Relaxed structures: Sn3GeO8

A uniaxial stress strained Sn3GeO8 along [010]. Positive strain is tensile. Indices refer to the conventional cell of the ordered crystal (Immm). On the tetragonal axes of the simpler crystal in which Ge and Sn aren't told apart, [010] is of the type <110>. The atoms and the rest of the lattice relaxed, so that the only stress is the imposed one.

Sn3GeO8 (Immm), -1.5% uniaxial strain along [010], relaxed in PBE (Quantum ESPRESSO):
{"group": "Immm", "cell": {"a": 6.355, "b": 6.61, "c": 6.716}, "sites": [["Ge", "2c", 0, 0, 0.5], ["O", "4g", 0, 0.196, 0], ["O", "4h", 0, 0.2977, 0.5], ["O", "8m", 0.2334, 0, 0.3129], ["Sn", "2d", 0, 0.5, 0], ["Sn", "4e", 0.2496, 0, 0]]}

Sn3GeO8 (Immm), -0.75% uniaxial strain along [010], relaxed in PBE (Quantum ESPRESSO):
{"group": "Immm", "cell": {"a": 6.334, "b": 6.661, "c": 6.723}, "sites": [["Ge", "2c", 0, 0, 0.5], ["O", "4g", 0, 0.1964, 0], ["O", "4h", 0, 0.2981, 0.5], ["O", "8m", 0.2331, 0, 0.313], ["Sn", "2d", 0, 0.5, 0], ["Sn", "4e", 0.2494, 0, 0]]}

Sn3GeO8 (Immm), +0.75% uniaxial strain along [010], relaxed in PBE (Quantum ESPRESSO):
{"group": "Immm", "cell": {"a": 6.295, "b": 6.737, "c": 6.761}, "sites": [["Ge", "2d", 0, 0.5, 0], ["O", "4i", 0, 0, 0.1969], ["O", "4j", 0, 0.5, 0.2991], ["O", "8n", 0.2327, 0.3134, 0], ["Sn", "2c", 0, 0, 0.5], ["Sn", "4e", 0.2492, 0, 0]]}

Sn3GeO8 (Immm), +1.5% uniaxial strain along [010], relaxed in PBE (Quantum ESPRESSO):
{"group": "Immm", "cell": {"a": 6.277, "b": 6.744, "c": 6.812}, "sites": [["Ge", "2d", 0, 0.5, 0], ["O", "4i", 0, 0, 0.1971], ["O", "4j", 0, 0.5, 0.2997], ["O", "8n", 0.2324, 0.3136, 0], ["Sn", "2c", 0, 0, 0.5], ["Sn", "4e", 0.2491, 0, 0]]}

Sn3GeO8 (Immm), +1.5% uniaxial strain along [010], other dimensions held, relaxed in PBE (Quantum ESPRESSO):
{"group": "Immm", "cell": {"a": 6.316, "b": 6.729, "c": 6.812}, "sites": [["Ge", "2d", 0, 0.5, 0], ["O", "4i", 0, 0, 0.1969], ["O", "4j", 0, 0.5, 0.2999], ["O", "8n", 0.2325, 0.3137, 0], ["Sn", "2c", 0, 0, 0.5], ["Sn", "4e", 0.249, 0, 0]]}
